Crystal record: CoNi7B4 (Cmm2)

This crystal was modelled from FeNi7B4 (Cmm2; itself made from Ni2B by substitution) by replacing Fe by Co.

The geometry is from r2SCAN (our DFT code, 500 eV cutoff) under symmetry constraints. Single-point runs followed with PBEsol+SOC (VASP). Values from the hybrid HSE06 (our DFT code) and PBEsol (our DFT code) follow a separate relaxation.

Computing times, on virtual CPUs of a shared AMD EPYC server
Method | k-points | One run
r2SCAN (our DFT code) | 8×8×4 | 3.1 min on 2 CPUs
PBEsol (our DFT code) | 8×8×4 | 2.4 min on 1 CPU
PBEsol+SOC (VASP) | 8×8×4 | not given
HSE06 (our DFT code) | 8×8×4 | 4.3 min on 16 CPUs
PBEsol+DMFT (w2dynamics) | 10×10×6 | not given
One run is the wall time to compute the 12-atom cell from scratch, at fixed geometry with those k-points, plus any analysis of its bands, orbitals and charges, which differs between methods. DMFT's k-points and times are for primitive cells, which can have fewer atoms, and one run covers its bands and all the iterations of its loop.

r2SCAN tends to overstate a metal's moments. HSE06 tends to make a metal's bands too wide and its moments too large, so a GGA is often nearer to measurement. The density of states is a broadened average over interpolated bands, and can be 20% or more from the value at the Fermi level itself. The spins were started parallel, and another order may lie lower.

Orthorhombic, Cmm2 (No. 35), with a = 4.198 Å, b = 6.998 Å, c = 6.973 Å
B 4c (1/4, 1/4, 0.000), 4c (1/4, 1/4, 0.499)
Co 2b (0, 1/2, 0.920)
Ni 4e (0, 0.331, 0.250), 2a (0, 0, 0.080), 2a (0, 0, 0.419), 4e (0, 0.168, 0.749), 2b (0, 1/2, 0.584)

Property | r2SCAN | HSE06 | PBEsol | PBEsol+SOC
Formation energy (eV/atom) | −0.266 | n/a | −0.340 | n/a
Spin moment per atom (μB) | 0.14 | 0.29 | 0.06 | 0.06
Volume per atom (Å³) | 8.54 | n/a | 8.47 | n/a
Bulk modulus (GPa) | 275 | n/a | 281 | n/a
Density of states within 0.4 eV of E_F (states/eV per atom) | 0.64 | 0.24 | 0.72 | 0.73
Shear modulus (GPa) | 115 | n/a | 115 | n/a
Debye temperature from elasticity (K) | 607 | n/a | 607 | n/a
Highest phonon at Γ (cm⁻¹) | n/a | n/a | 570 | n/a

It has no band gap in r2SCAN, and the states at the Fermi level are mainly Ni d. It has none in HSE06 either. Dynamical mean-field theory (PBEsol+DMFT in w2dynamics; U = 7.3 eV and J = 0.88 eV on Co d; U = 8.5 eV and J = 0.93 eV on Ni d) describes the paramagnet at 600 K. Such results depend on U and J. The paramagnet is a Fermi liquid. It has a mass enhancement of 1.5 and no large unscreened d moment.

At 0 K, PBEsol finds no imaginary vibration at the zone centre.